Orthorhombic SrMnTiSe4 from first principles

The starting structure is that of Lu2MnSe4 (Fd-3m), with Lu replaced by equal parts of Sr and Ti in one ordered arrangement.

How was it computed?
PBEsol: plane-wave DFT (VASP), gave the structure
PET-OMat-S: machine-learned potential, relaxed for itself

Computing times, on virtual CPUs of a shared server
Method | k-points | One run
PBEsol (VASP) | 6×6×6 | 6.2 min on 16 CPUs
PET-OMat-S | n/a | under 1 s on 1 CPU
One run is the wall time to compute the 14-atom cell from scratch, at fixed geometry with those k-points, plus any analysis of its bands, orbitals and charges, which differs between methods.

A machine-learned potential finds that this structure, once disturbed, distorts and gains at least 10 meV per atom. The density of states is a broadened average over interpolated bands, and can be 20% or more from the value at the Fermi level itself. The formation energy's elemental references include antiferromagnetic fcc Mn. The spins were started parallel, and another order may lie lower.

Where are the atoms?
data_SrMnTiSe4
_symmetry_space_group_name_H-M 'Imma'
_symmetry_Int_Tables_number 74
_cell_length_a 7.697
_cell_length_b 7.909
_cell_length_c 11.508
_cell_angle_alpha 90
_cell_angle_beta 90
_cell_angle_gamma 90
loop_
_atom_site_label
_atom_site_fract_x
_atom_site_fract_y
_atom_site_fract_z
Ti1 0.25 0.25 0.25
Mn1 0 0.25 0.6193
Se1 0.2777 0.25 0.0312
Se2 0 0.0213 0.2584
Sr1 0 0 0

What is known of its stability?
At 0 K, PET-OMat-S finds it unstable, with imaginary vibration at the zone centre (down to 82i cm⁻¹).

What does the calculation predict?
Property | PBEsol | PET-OMat-S
Formation energy (eV/atom) | −0.970 | −1.018
Spin moment per atom (μB) | 0.71 | n/a
Volume per atom (Å³) | 25.02 | 26.41
Bulk modulus (GPa) | n/a | 46
Density of states within 0.4 eV of E_F (states/eV per atom) | 0.27 | n/a

It has no band gap in PBEsol, and the states at the Fermi level are mainly Ti d and Se p.